Relaxed structures: NaC2O2

In NaC2O2, one Na atom in 8 was replaced by K or Ca. All runs used one cell of 40 atoms, in which the atoms and the lattice relaxed.

NaC2O2 (P21/c), relaxed in r2SCAN:
{"group": "P2_1/c", "cell": {"a": 3.473, "b": 6.792, "c": 10.269, "beta": 91.39}, "sites": [["C", "4e", 0.0989, 0.0192, 0.0953], ["C", "4e", 0.1113, 0.6418, 0.5002], ["Na", "4e", 0.2905, 0.0615, 0.6507], ["O", "4e", 0.2149, 0.0505, 0.21], ["O", "4e", 0.24, 0.6864, 0.9954]]}

NaC2O2 (P21/c), relaxed in PBEsol:
{"group": "P2_1/c", "cell": {"a": 3.48, "b": 6.829, "c": 10.374, "beta": 91.53}, "sites": [["C", "4e", 0.0982, 0.0175, 0.095], ["C", "4e", 0.1101, 0.6417, 0.4995], ["Na", "4e", 0.2937, 0.0581, 0.6507], ["O", "4e", 0.2125, 0.0467, 0.2093], ["O", "4e", 0.236, 0.6864, 0.9939]]}

K substituting for Na in NaC2O2 (P21/c), 1 in 8, relaxed in r2SCAN:
40
Lattice="7.0785 -0.0021 0.0443 3.5414 -6.8364 -0.0106 -3.2183 -0.0489 -10.3991" pbc="T T T"
O 4.81 -2.204 -10.324
C 2.318 -0.277 -9.455
C -1.018 -0.248 -9.465
Na -0.42 -3.042 -8.849
Na 3.107 -3.026 -8.837
O -0.54 -0.504 -8.335
O 2.618 -0.534 -8.266
O 1.33 -3.634 -7.356
O 4.822 -3.603 -7.308
K 8.058 -6.359 -6.884
Na 4.508 -6.534 -6.739
C 1.666 -3.494 -6.154
C 5.157 -3.477 -6.105
O 6.163 -5.581 -5.219
O 2.916 -5.479 -5.244
C 2.388 -4.346 -5.186
C 5.795 -4.388 -5.145
C 1.525 -2.456 -5.127
C 5.087 -2.443 -5.062
O 1.043 -1.303 -5.052
O 4.637 -1.281 -4.943
C 2.237 -3.302 -4.164
C 5.767 -3.338 -4.122
Na -0.624 -0.352 -3.624
Na 2.885 -0.393 -3.582
O 2.582 -3.134 -2.972
O 6.142 -3.2 -2.935
O 8.149 -6.449 -2.199
O 4.573 -6.476 -2.143
Na 4.29 -3.926 -1.571
Na 7.85 -3.858 -1.508
C 4.98 -6.708 -0.98
C 8.512 -6.722 -1.03
O 4.424 -2.189 -0.079
C 4.876 -1.024 -0.091
C 5.729 -5.899 -0.006
C 9.197 -5.935 0.006
O 2.579 -4.767 -0.017
O 6.156 -4.723 -0.02
C 1.415 -0.993 -0.019

K substituting for Na in NaC2O2 (P21/c), 1 in 8, relaxed in PBEsol:
40
Lattice="7.0856 -0.0039 0.0288 3.5467 -6.8648 -0.0075 -3.1981 -0.0312 -10.4994" pbc="T T T"
O 4.848 -2.193 -10.42
C -1.007 -0.208 -9.56
C 2.335 -0.228 -9.552
Na -0.391 -3.05 -8.925
Na 3.145 -3.047 -8.925
O 2.632 -0.461 -8.355
O -0.549 -0.449 -8.415
O 1.367 -3.651 -7.425
O 4.86 -3.608 -7.383
K 8.075 -6.392 -6.937
Na 4.521 -6.561 -6.809
C 1.692 -3.506 -6.217
C 5.18 -3.488 -6.174
O 6.18 -5.604 -5.283
O 2.927 -5.504 -5.297
C 2.407 -4.362 -5.242
C 5.81 -4.407 -5.208
C 1.543 -2.466 -5.186
C 5.105 -2.454 -5.125
O 1.064 -1.307 -5.115
O 4.665 -1.283 -5.011
C 5.775 -3.358 -4.178
C 2.247 -3.318 -4.215
Na -0.604 -0.339 -3.66
Na 2.909 -0.378 -3.628
O 2.576 -3.153 -3.015
O 6.136 -3.225 -2.983
O 4.6 -6.531 -2.164
O 8.18 -6.523 -2.225
Na 4.286 -3.909 -1.59
Na 7.847 -3.84 -1.54
C 8.525 -6.767 -1.042
C 4.996 -6.748 -0.991
O 4.445 -2.197 -0.05
C 4.883 -1.022 -0.078
C 5.734 -5.918 -0.019
C 9.198 -5.948 -0.015
O 2.563 -4.771 -0.043
O 6.152 -4.735 -0.047
C 1.419 -0.992 -0.013

Ca substituting for Na in NaC2O2 (P21/c), 1 in 8, relaxed in r2SCAN:
40
Lattice="6.9953 -0.0192 0.0813 3.5159 -6.7624 0.025 -3.2342 -0.0163 -10.1992" pbc="T T T"
C -1.882 -0.974 -10.176
C 1.624 -0.976 -10.093
O 4.666 -2.161 -10.017
O 1.18 -2.145 -10.005
C -1.152 -0.126 -9.218
C 2.386 -0.125 -9.166
Na -0.533 -3.008 -8.636
Na 2.978 -3.04 -8.592
O -0.796 -0.321 -8.005
O 2.815 -0.316 -7.982
O 1.121 -3.904 -7.186
O 4.649 -3.847 -7.169
Na 4.46 -6.328 -6.584
Ca 7.978 -6.333 -6.516
C 1.526 -3.559 -6.023
C 5.033 -3.578 -5.998
O 2.747 -5.53 -5.119
O 6.336 -5.525 -5.084
C 4.944 -2.486 -5.061
C 1.461 -2.441 -5.113
O 0.984 -1.279 -5.068
C 5.834 -4.355 -5.019
C 2.314 -4.333 -5.046
O 4.475 -1.301 -5.032
C 5.737 -3.266 -4.072
C 2.257 -3.233 -4.113
Na -0.666 -0.468 -3.528
Na 2.79 -0.474 -3.476
O 2.63 -2.959 -2.943
O 6.124 -2.995 -2.906
O 4.508 -6.418 -2.102
O 8.002 -6.462 -2.039
Na 4.307 -3.751 -1.501
Na 7.803 -3.785 -1.475
C 8.408 -6.654 -0.868
C 4.915 -6.639 -0.935
O 2.627 -4.62 -0.078
C 5.665 -5.801 0.036
O 6.113 -4.633 -0.031
C 9.17 -5.805 0.081

Ca substituting for Na in NaC2O2 (P21/c), 1 in 8, relaxed in PBEsol:
40
Lattice="6.9978 -0.0215 0.0714 3.5195 -6.7908 0.0114 -3.2199 -0.0282 -10.2837" pbc="T T T"
C -1.868 -0.987 -10.243
C 1.648 -0.988 -10.158
O 1.212 -2.165 -10.054
O 4.693 -2.185 -10.084
C -1.156 -0.113 -9.29
C 2.408 -0.114 -9.244
Na -0.513 -3.074 -8.716
Na 3.002 -3.106 -8.674
O -0.824 -0.274 -8.066
O 2.831 -0.277 -8.052
O 1.123 -3.944 -7.242
O 4.666 -3.875 -7.239
Na 4.459 -6.368 -6.656
Ca 7.978 -6.369 -6.579
C 1.525 -3.592 -6.078
C 5.044 -3.602 -6.064
O 2.74 -5.57 -5.178
O 6.35 -5.553 -5.151
C 1.469 -2.466 -5.167
C 2.32 -4.365 -5.102
C 5.853 -4.376 -5.085
C 4.949 -2.505 -5.125
O 1.002 -1.296 -5.122
O 4.488 -1.315 -5.1
C 2.271 -3.259 -4.169
C 5.749 -3.285 -4.135
Na -0.645 -0.474 -3.56
Na 2.815 -0.482 -3.515
O 2.641 -2.981 -2.995
O 6.128 -3.011 -2.964
O 4.536 -6.494 -2.134
O 8.023 -6.536 -2.067
Na 7.802 -3.768 -1.507
Na 4.309 -3.722 -1.523
C 4.927 -6.686 -0.955
C 8.421 -6.7 -0.887
O 2.621 -4.632 -0.12
O 6.106 -4.65 -0.075
C 5.664 -5.824 0.007
C 9.179 -5.827 0.048
